Relaxed structures: GeSi2N4

Biaxial strain was applied to GeSi2N4 in the (001) plane. Positive strain is tensile. Indices refer to the conventional cell of the ordered crystal (P21/m). On the hexagonal axes of the simpler crystal in which Si and Ge aren't told apart, (001) is of the type {10-10}. The atoms and the rest of the lattice relaxed, so that the only stress is the imposed one.

GeSi2N4 (P21/m), -1% biaxial strain in the (001) plane, relaxed in LDA (Quantum ESPRESSO):
{"group": "P2_1/m", "cell": {"a": 7.614, "b": 2.917, "c": 7.749, "beta": 119.22}, "sites": [["Ge", "2e", 0.2324, 0.25, 0.8294], ["N", "2e", 0.0394, 0.75, 0.3406], ["N", "2e", 0.3033, 0.75, 0.9852], ["N", "2e", 0.3314, 0.25, 0.3048], ["N", "2e", 0.3378, 0.25, 0.6632], ["Si", "2e", 0.1786, 0.25, 0.4119], ["Si", "2e", 0.4057, 0.75, 0.2386]]}

GeSi2N4 (P21/m), +1% biaxial strain in the (001) plane, relaxed in LDA (Quantum ESPRESSO):
{"group": "P2_1/m", "cell": {"a": 7.695, "b": 2.976, "c": 7.725, "beta": 119.5}, "sites": [["Ge", "2e", 0.4051, 0.25, 0.2323], ["N", "2e", 0.0316, 0.25, 0.334], ["N", "2e", 0.2927, 0.25, 0.959], ["N", "2e", 0.3236, 0.75, 0.3058], ["N", "2e", 0.3238, 0.75, 0.6639], ["Si", "2e", 0.1698, 0.75, 0.4093], ["Si", "2e", 0.2257, 0.75, 0.822]]}

GeSi2N4 (P21/m), +2% biaxial strain in the (001) plane, relaxed in LDA (Quantum ESPRESSO):
{"group": "P2_1/m", "cell": {"a": 7.67, "b": 3.005, "c": 7.7, "beta": 118.61}, "sites": [["Ge", "2e", 0.406, 0.25, 0.2321], ["N", "2e", 0.0339, 0.25, 0.3353], ["N", "2e", 0.2886, 0.25, 0.9583], ["N", "2e", 0.323, 0.75, 0.6647], ["N", "2e", 0.326, 0.75, 0.3067], ["Si", "2e", 0.1711, 0.75, 0.411], ["Si", "2e", 0.222, 0.75, 0.8222]]}

GeSi2N4 (P21/m), +2% biaxial strain in the (001) plane, other dimensions held, relaxed in LDA (Quantum ESPRESSO):
{"group": "P2_1/m", "cell": {"a": 7.76, "b": 3.005, "c": 7.787, "beta": 119.39}, "sites": [["Ge", "2e", 0.405, 0.25, 0.2306], ["N", "2e", 0.0332, 0.25, 0.3343], ["N", "2e", 0.2911, 0.25, 0.9571], ["N", "2e", 0.3235, 0.75, 0.6636], ["N", "2e", 0.3242, 0.75, 0.3046], ["Si", "2e", 0.1714, 0.75, 0.4091], ["Si", "2e", 0.2238, 0.75, 0.8202]]}
